Relaxed structures: In3NAs2

Films of In3NAs2 with (100) faces were cut to different thicknesses. Each has the bulk's composition, and bare surfaces. Indices refer to the conventional cell of the ordered crystal (I-4m2). The in-plane lattice was held at the bulk's, and all atoms relaxed.

The (100) surface of In3NAs2 (I-4m2), 4.1 Å film, relaxed in r2SCAN (VASP):
12
Lattice="16.9848 0 0 0 4.0748 0 0 0 15.0292" pbc="T T F"
As 9.061 0 5.551
As 16.017 0 5.607
In 11.611 0 6.017
In 14.496 2.037 5.996
N 12.435 2.037 6.112
In 8.565 2.037 7.058
In 0.073 0 7.971
N 3.942 0 8.917
In 6.004 0 9.033
In 3.119 2.037 9.012
As 7.525 2.037 9.423
As 0.569 2.037 9.479

The (100) surface of In3NAs2 (I-4m2), 4.1 Å film, relaxed in PBEsol (VASP):
12
Lattice="16.9308 0 0 0 4.0613 0 0 0 15.0292" pbc="T T F"
As 9.039 0 5.552
As 15.962 0 5.596
In 14.449 2.031 6.046
In 11.572 0 6.098
N 12.396 2.031 6.215
In 8.539 2.031 7.072
In 0.073 0 7.958
N 3.931 0 8.814
In 3.106 2.031 8.931
In 5.983 0 8.983
As 7.496 2.031 9.434
As 0.573 2.031 9.477

The (100) surface of In3NAs2 (I-4m2), 6.1 Å film, relaxed in r2SCAN (VASP):
18
Lattice="16.9848 0 0 0 4.0748 0 0 0 17.0585" pbc="T T F"
As 10.313 0 6.073
As 15.283 0 6.132
N 4.124 0 6.702
In 8.891 2.037 6.735
In 3.291 2.037 6.766
In 13.905 2.037 6.884
In 5.303 0 8.529
In 11.428 0 8.529
In 16.544 0 8.529
As 1.245 2.037 8.529
As 6.963 2.037 8.529
N 12.506 2.037 8.529
In 13.905 2.037 10.174
In 3.291 2.037 10.293
In 8.891 2.037 10.324
N 4.124 0 10.356
As 15.283 0 10.926
As 10.313 0 10.985

The (100) surface of In3NAs2 (I-4m2), 6.1 Å film, relaxed in PBEsol (VASP):
18
Lattice="16.9308 0 0 0 4.0613 0 0 0 17.0585" pbc="T T F"
As 10.336 0 6.06
As 15.227 0 6.123
N 4.097 0 6.72
In 3.301 2.031 6.775
In 8.904 2.031 6.754
In 13.821 2.031 6.886
In 5.289 0 8.529
In 11.362 0 8.529
In 16.419 0 8.529
As 1.221 2.031 8.529
As 6.967 2.031 8.529
N 12.445 2.031 8.529
In 13.821 2.031 10.172
N 4.097 0 10.338
In 3.301 2.031 10.283
In 8.904 2.031 10.304
As 15.227 0 10.936
As 10.336 0 10.999

The (100) surface of In3NAs2 (I-4m2), 8.1 Å film, relaxed in r2SCAN (VASP):
24
Lattice="16.9848 0 0 0 4.0748 0 0 0 19.0877" pbc="T T F"
As 14.879 0 6.108
As 10.473 0 6.41
N 4.31 0 6.516
In 3.587 2.037 6.457
In 9.031 2.037 7.054
In 13.732 2.037 7.246
In 16.71 0 8.005
As 1.381 2.037 7.98
In 5.384 0 8.365
As 7.008 2.037 8.663
In 11.403 0 8.916
N 12.503 2.037 8.986
N 4.011 0 10.102
In 2.911 2.037 10.172
As 15.501 0 10.425
In 13.876 2.037 10.723
As 9.873 0 11.107
In 8.218 2.037 11.083
In 5.24 0 11.842
In 0.539 0 12.034
In 12.079 0 12.63
N 12.802 2.037 12.571
As 1.981 2.037 12.678
As 6.387 2.037 12.98

The (100) surface of In3NAs2 (I-4m2), 8.1 Å film, relaxed in PBEsol (VASP):
24
Lattice="16.9308 0 0 0 4.0613 0 0 0 19.0877" pbc="T T F"
As 14.785 0 6.102
As 10.49 0 6.44
N 4.318 0 6.51
In 3.586 2.031 6.475
In 9.04 2.031 7.095
In 13.656 2.031 7.27
As 1.357 2.031 7.946
In 16.628 0 7.977
In 5.38 0 8.361
As 7.001 2.031 8.682
In 11.358 0 8.962
N 12.451 2.031 9.02
N 3.985 0 10.068
In 2.892 2.031 10.126
As 15.467 0 10.406
In 13.845 2.031 10.727
As 9.822 0 11.141
In 8.162 2.031 11.11
In 5.191 0 11.818
In 0.574 0 11.993
In 12.052 0 12.613
As 2.025 2.031 12.647
N 12.784 2.031 12.578
As 6.32 2.031 12.986
